Computed properties of Hf3FeCo2 (P4/mmm)

The starting structure is a calculated one from the Alexandria database (agm003439779).

Method
We optimised the atoms and lattice with plane-wave PBEsol in VASP, keeping the symmetry. We then ran r2SCAN (Quantum ESPRESSO) and MS0 (VASP) on the result. For comparison we relaxed it with the machine-learned potential PET-OMat-S.

Computing times, on virtual CPUs of a shared Intel Xeon server
Method | k-points | One run
PBEsol (VASP) | 11×11×4 | not given
r2SCAN (Quantum ESPRESSO) | 11×11×4 | 7.5 min on 16 CPUs
MS0 (VASP) | 11×11×4 | not given
PET-OMat-S | n/a | under 1 s on 1 CPU
PBEsol+DMFT (w2dynamics) | 14×14×4 | not given
One run is the wall time to compute the 6-atom cell from scratch, at fixed geometry with those k-points, plus any analysis of its bands, orbitals and charges, which differs between methods. DMFT's k-points and times are for primitive cells, which can have fewer atoms, and one run covers its bands and all the iterations of its loop.

MS0 is the first meta-GGA “made simple”. The density of states is a broadened average over interpolated bands, and can be 20% or more from the value at the Fermi level itself. Bulk Hf3FeCo2 was computed with parallel spins. At its relaxed geometry under PBEsol, the lower of two antiparallel starts ends within 15 meV per magnetic atom, so the true order is left open.

Structure
Tetragonal, P4/mmm (No. 123), with a = 3.102 Å, c = 9.321 Å
Fe 1d (1/2, 1/2, 1/2)
Co 2h (1/2, 1/2, 0.166)
Hf 1a (0, 0, 0), 2g (0, 0, 0.335)

Properties
Property | Method and value
Formation energy (eV/atom) | PBEsol gives −0.395, PET-OMat-S gives −0.380
Spin moment per atom (μB) | PBEsol gives 0.22, r2SCAN gives 0.38, MS0 gives 0.35
Volume per atom (Å³) | PBEsol gives 14.95, PET-OMat-S gives 15.65
Bulk modulus (GPa) | PET-OMat-S gives 149
Density of states at E_F (states/eV per atom) | PBEsol gives 0.87, r2SCAN gives 0.52, MS0 gives 0.36

It has no band gap in PBEsol, and the states at the Fermi level are mainly Co d and Hf d. With 15×15×5 k-points in place of 11×11×4, PBEsol gives a spin moment per atom of 0.25 μB. Dynamical mean-field theory (PBEsol+DMFT in w2dynamics; U = 7.3 eV and J = 0.88 eV on Co d; U = 6.6 eV and J = 0.82 eV on Fe d) describes the paramagnet at 600 K. Such results depend on U and J. The paramagnet is a Fermi liquid. It has a mass enhancement of 1.6 and no large unscreened d moment.

Stability
At 0 K, PET-OMat-S finds no imaginary vibration in a supercell of 24 atoms.